Relaxed structures: Ga5Al3N8

The amount of B in Ga5Al3N8 was varied, by putting it in place of one Ga atom (site 4 of 5) in cells of 64 and 16 atoms. In each cell the atoms and the lattice relaxed.

Ga5Al3N8 (R3m), relaxed in HSE06:
{"group": "R3m", "cell": {"a": 3.146, "c": 61.664}, "sites": [["Al", "3a", 0, 0, 0.126], ["Al", "3a", 0, 0, 0.4999], ["Al", "3a", 0, 0, 0.8739], ["Ga", "3a", 0, 0, 0], ["Ga", "3a", 0, 0, 0.2487], ["Ga", "3a", 0, 0, 0.3757], ["Ga", "3a", 0, 0, 0.6244], ["Ga", "3a", 0, 0, 0.7513], ["N", "3a", 0, 0, 0.0955], ["N", "3a", 0, 0, 0.2169], ["N", "3a", 0, 0, 0.3441], ["N", "3a", 0, 0, 0.4692], ["N", "3a", 0, 0, 0.5928], ["N", "3a", 0, 0, 0.7198], ["N", "3a", 0, 0, 0.8432], ["N", "3a", 0, 0, 0.9685]]}

Ga5Al3N8 (R3m), relaxed in HSE12:
{"group": "R3m", "cell": {"a": 3.139, "c": 61.535}, "sites": [["Al", "3a", 0, 0, 0.1261], ["Al", "3a", 0, 0, 0.5001], ["Al", "3a", 0, 0, 0.874], ["Ga", "3a", 0, 0, 0.2487], ["Ga", "3a", 0, 0, 0.3756], ["Ga", "3a", 0, 0, 0.6243], ["Ga", "3a", 0, 0, 0.7513], ["Ga", "3a", 0, 0, 0], ["N", "3a", 0, 0, 0.0315], ["N", "3a", 0, 0, 0.1568], ["N", "3a", 0, 0, 0.2803], ["N", "3a", 0, 0, 0.4072], ["N", "3a", 0, 0, 0.5308], ["N", "3a", 0, 0, 0.6559], ["N", "3a", 0, 0, 0.783], ["N", "3a", 0, 0, 0.9045]]}

B substituting for Ga (site 4 of 5) in Ga5Al3N8 (R3m), 5% B, relaxed in HSE06:
{"group": "R3m", "cell": {"a": 6.254, "c": 61.256}, "sites": [["Al", "3a", 0, 0, 0.1259], ["Al", "3a", 0, 0, 0.4988], ["Al", "3a", 0, 0, 0.8736], ["Al", "9b", 0.0007, 0.5003, 0.4995], ["Al", "9b", 0.1668, 0.3336, 0.2068], ["Al", "9b", 0.1688, 0.3376, 0.458], ["B", "3a", 0, 0, 0.7519], ["Ga", "3a", 0, 0, 0.0016], ["Ga", "3a", 0, 0, 0.2487], ["Ga", "3a", 0, 0, 0.3756], ["Ga", "3a", 0, 0, 0.6244], ["Ga", "9b", 0.001, 0.5005, 0.6247], ["Ga", "9b", 0.0085, 0.5042, 0.3772], ["Ga", "9b", 0.1667, 0.3335, 0.582], ["Ga", "9b", 0.1672, 0.3344, 0.3338], ["Ga", "9b", 0.1674, 0.3348, 0.0847], ["N", "3a", 0, 0, 0.0341], ["N", "3a", 0, 0, 0.1565], ["N", "3a", 0, 0, 0.2806], ["N", "3a", 0, 0, 0.4071], ["N", "3a", 0, 0, 0.5298], ["N", "3a", 0, 0, 0.6561], ["N", "3a", 0, 0, 0.7785], ["N", "3a", 0, 0, 0.9043], ["N", "9b", 0.0006, 0.5003, 0.5303], ["N", "9b", 0.0009, 0.5004, 0.7829], ["N", "9b", 0.002, 0.501, 0.6565], ["N", "9b", 0.0398, 0.5199, 0.4091], ["N", "9b", 0.1667, 0.3334, 0.2376], ["N", "9b", 0.1668, 0.3337, 0.6137], ["N", "9b", 0.1672, 0.3344, 0.3653], ["N", "9b", 0.1684, 0.3369, 0.489]]}

B substituting for Ga (site 4 of 5) in Ga5Al3N8 (R3m), 5% B, relaxed in PBEsol:
{"group": "R3m", "cell": {"a": 6.261, "c": 61.322}, "sites": [["Al", "3a", 0, 0, 0.1258], ["Al", "3a", 0, 0, 0.4987], ["Al", "3a", 0, 0, 0.8737], ["Al", "9b", 0.0007, 0.5003, 0.4994], ["Al", "9b", 0.1668, 0.3336, 0.2069], ["Al", "9b", 0.169, 0.3379, 0.4579], ["B", "3a", 0, 0, 0.7518], ["Ga", "3a", 0, 0, 0.0016], ["Ga", "3a", 0, 0, 0.2488], ["Ga", "3a", 0, 0, 0.3756], ["Ga", "3a", 0, 0, 0.6245], ["Ga", "9b", 0.0011, 0.5005, 0.6248], ["Ga", "9b", 0.0085, 0.5042, 0.3771], ["Ga", "9b", 0.1667, 0.3335, 0.5821], ["Ga", "9b", 0.1672, 0.3343, 0.0846], ["Ga", "9b", 0.1672, 0.3344, 0.3338], ["N", "3a", 0, 0, 0.0341], ["N", "3a", 0, 0, 0.1565], ["N", "3a", 0, 0, 0.2807], ["N", "3a", 0, 0, 0.407], ["N", "3a", 0, 0, 0.5298], ["N", "3a", 0, 0, 0.6561], ["N", "3a", 0, 0, 0.7783], ["N", "3a", 0, 0, 0.9044], ["N", "9b", 0.0006, 0.5003, 0.5303], ["N", "9b", 0.0009, 0.5005, 0.7827], ["N", "9b", 0.0022, 0.5011, 0.6566], ["N", "9b", 0.0411, 0.5205, 0.409], ["N", "9b", 0.1667, 0.3334, 0.2377], ["N", "9b", 0.1668, 0.3337, 0.6138], ["N", "9b", 0.1672, 0.3344, 0.3653], ["N", "9b", 0.1685, 0.3369, 0.4889]]}

B substituting for Ga (site 4 of 5) in Ga5Al3N8 (R3m), 5% B, relaxed in r2SCAN:
{"group": "R3m", "cell": {"a": 6.258, "c": 61.294}, "sites": [["Al", "3a", 0, 0, 0.1258], ["Al", "3a", 0, 0, 0.4988], ["Al", "3a", 0, 0, 0.8737], ["Al", "9b", 0.0006, 0.5003, 0.4994], ["Al", "9b", 0.1668, 0.3336, 0.2069], ["Al", "9b", 0.1687, 0.3373, 0.458], ["B", "3a", 0, 0, 0.7519], ["Ga", "3a", 0, 0, 0.0015], ["Ga", "3a", 0, 0, 0.2488], ["Ga", "3a", 0, 0, 0.3756], ["Ga", "3a", 0, 0, 0.6245], ["Ga", "9b", 0.001, 0.5005, 0.6248], ["Ga", "9b", 0.0083, 0.5042, 0.3771], ["Ga", "9b", 0.1667, 0.3335, 0.582], ["Ga", "9b", 0.1672, 0.3344, 0.3338], ["Ga", "9b", 0.1673, 0.3346, 0.0847], ["N", "3a", 0, 0, 0.034], ["N", "3a", 0, 0, 0.1565], ["N", "3a", 0, 0, 0.2806], ["N", "3a", 0, 0, 0.407], ["N", "3a", 0, 0, 0.5299], ["N", "3a", 0, 0, 0.6561], ["N", "3a", 0, 0, 0.7785], ["N", "3a", 0, 0, 0.9043], ["N", "9b", 0.0005, 0.5003, 0.5303], ["N", "9b", 0.0008, 0.5004, 0.7828], ["N", "9b", 0.002, 0.501, 0.6566], ["N", "9b", 0.0395, 0.5197, 0.409], ["N", "9b", 0.1667, 0.3334, 0.2376], ["N", "9b", 0.1668, 0.3337, 0.6137], ["N", "9b", 0.1672, 0.3344, 0.3653], ["N", "9b", 0.1684, 0.3368, 0.489]]}

B substituting for Ga (site 4 of 5) in Ga5Al3N8 (R3m), 5% B, relaxed in HSE12:
{"group": "R3m", "cell": {"a": 6.241, "c": 61.131}, "sites": [["Al", "3a", 0, 0, 0.1263], ["Al", "3a", 0, 0, 0.5012], ["Al", "3a", 0, 0, 0.8741], ["Al", "9b", 0.0003, 0.5001, 0.1265], ["Al", "9b", 0.0042, 0.5021, 0.8753], ["Al", "9b", 0.167, 0.334, 0.8339], ["B", "3a", 0, 0, 0.2481], ["Ga", "3a", 0, 0, 0.3756], ["Ga", "3a", 0, 0, 0.6244], ["Ga", "3a", 0, 0, 0.7513], ["Ga", "3a", 0, 0, 0.9985], ["Ga", "9b", 0.0001, 0.5001, 0.7513], ["Ga", "9b", 0.0011, 0.5005, 0.9996], ["Ga", "9b", 0.0015, 0.5007, 0.2486], ["Ga", "9b", 0.1672, 0.3344, 0.7086], ["Ga", "9b", 0.1709, 0.3418, 0.9562], ["N", "3a", 0, 0, 0.0957], ["N", "3a", 0, 0, 0.2215], ["N", "3a", 0, 0, 0.3439], ["N", "3a", 0, 0, 0.4702], ["N", "3a", 0, 0, 0.5929], ["N", "3a", 0, 0, 0.7194], ["N", "3a", 0, 0, 0.8435], ["N", "3a", 0, 0, 0.966], ["N", "9b", 0.0001, 0.5001, 0.0958], ["N", "9b", 0.0003, 0.5002, 0.7196], ["N", "9b", 0.0011, 0.5005, 0.9681], ["N", "9b", 0.0036, 0.5018, 0.8444], ["N", "9b", 0.1669, 0.3339, 0.8031], ["N", "9b", 0.1671, 0.3342, 0.5505], ["N", "9b", 0.1677, 0.3354, 0.6768], ["N", "9b", 0.1863, 0.3727, 0.9243]]}

B substituting for Ga (site 4 of 5) in Ga5Al3N8 (R3m), 20% B, relaxed in HSE06:
16
Lattice="-3.0818 0 0 1.5409 -2.6689 0 1.5409 0.8896 20.1164" pbc="T T T"
N -1.541 -0.89 0.551
Ga -1.541 -0.89 2.481
N 0 -1.779 3.184
Ga 0 -1.779 5.113
N 0 0 5.826
Al 0 0 7.694
N -1.541 -0.89 8.337
Al 1.541 -0.89 10.215
N 0 -1.779 10.863
Al 0 -1.779 12.741
N 0 0 13.363
B 0 0 14.874
N 1.541 -0.89 15.387
Ga 1.541 -0.89 17.333
N 0 -1.779 18.034
Ga 0 -1.779 19.964

B substituting for Ga (site 4 of 5) in Ga5Al3N8 (R3m), 20% B, relaxed in PBEsol:
16
Lattice="-3.0849 0 0 1.5424 -2.6716 0 1.5424 0.8905 20.1541" pbc="T T T"
N -1.542 -0.891 0.552
Ga -1.542 -0.891 2.482
N 0 -1.781 3.186
Ga 0 -1.781 5.114
N 0 0 5.829
Al 0 0 7.703
N -1.542 -0.891 8.349
Al 1.542 -0.891 10.233
N 0 -1.781 10.884
Al 0 -1.781 12.767
N 0 0 13.396
B 0 0 14.912
N 1.542 -0.891 15.421
Ga 1.542 -0.891 17.369
N 0 -1.781 18.072
Ga 0 -1.781 20.002

B substituting for Ga (site 4 of 5) in Ga5Al3N8 (R3m), 20% B, relaxed in r2SCAN:
16
Lattice="-3.0851 0 0 1.5425 -2.6718 0 1.5425 0.8906 20.1321" pbc="T T T"
N -1.543 -0.891 0.553
Ga -1.543 -0.891 2.483
N 0 -1.781 3.185
Ga 0 -1.781 5.114
N 0 0 5.828
Al 0 0 7.697
N -1.543 -0.891 8.341
Al 1.543 -0.891 10.221
N 0 -1.781 10.87
Al 0 -1.781 12.749
N 0 0 13.372
B 0 0 14.886
N 1.543 -0.891 15.406
Ga 1.543 -0.891 17.352
N 0 -1.781 18.052
Ga 0 -1.781 19.982

B substituting for Ga (site 4 of 5) in Ga5Al3N8 (R3m), 20% B, relaxed in HSE12:
16
Lattice="-3.0754 0 0 1.5377 -2.6634 0 1.5377 0.8878 20.0749" pbc="T T T"
N -1.538 -0.888 0.55
Ga -1.538 -0.888 2.476
N 0 -1.776 3.177
Ga 0 -1.776 5.102
N 0 0 5.812
Al 0 0 7.677
N -1.538 -0.888 8.319
Al 1.538 -0.888 10.194
N 0 -1.776 10.84
Al 0 -1.776 12.715
N 0 0 13.335
B 0 0 14.845
N 1.538 -0.888 15.357
Ga 1.538 -0.888 17.298
N 0 -1.776 17.997
Ga 0 -1.776 19.924
